Crystal record: VRu3O8 (P2/m)

VRu3O8 was modelled from TiRu3O8 (P2/m; itself made from RuO2 by substitution) by replacing Ti by V.

We optimised the atoms and lattice with plane-wave PBEsol, keeping the symmetry. For comparison we relaxed it with the machine-learned potential SevenNet-0.

Computing times, on virtual CPUs of a shared Intel Xeon (Granite Rapids) server
Method | k-points | One run
PBEsol | 7×11×4 | 4.1 min on 2 CPUs
SevenNet-0 | n/a | under 1 s on 1 CPU
One run is the wall time to compute the 12-atom cell from scratch, at fixed geometry with those k-points, plus any analysis of its bands, orbitals and charges, which differs between methods.

PBEsol often misses the gap of magnetic compounds like this one. The density of states is a broadened average over interpolated bands, and can be 20% or more from the value at the Fermi level itself. The spins were started parallel, and another order may lie lower.

Monoclinic, P2/m (No. 10), with a = 4.493 Å, b = 3.013 Å, c = 8.986 Å, β = 90.2°
O 2n (0.805, 1/2, 0.099), 2n (0.193, 1/2, 0.404), 2m (0.297, 0, 0.648), 2m (0.305, 0, 0.152)
V 1c (0, 0, 1/2)
Ru 2n (0.502, 1/2, 0.249), 1a (0, 0, 0)

At 0 K, SevenNet-0 finds no imaginary vibration in a supercell of 48 atoms.

Formation energy (eV/atom): PBEsol gives −1.418
Spin moment per atom (μB): PBEsol gives 0.01
Volume per atom (Å³): PBEsol gives 10.14, SevenNet-0 gives 10.68
Bulk modulus (GPa): SevenNet-0 gives 244
Density of states within 0.4 eV of E_F (states/eV per atom): PBEsol gives 0.78

It has no band gap in PBEsol, and the states at the Fermi level are mainly Ru d and V d. The hybrid HSE06 in a DFT program has no result, as its electronic state failed the program's own checks.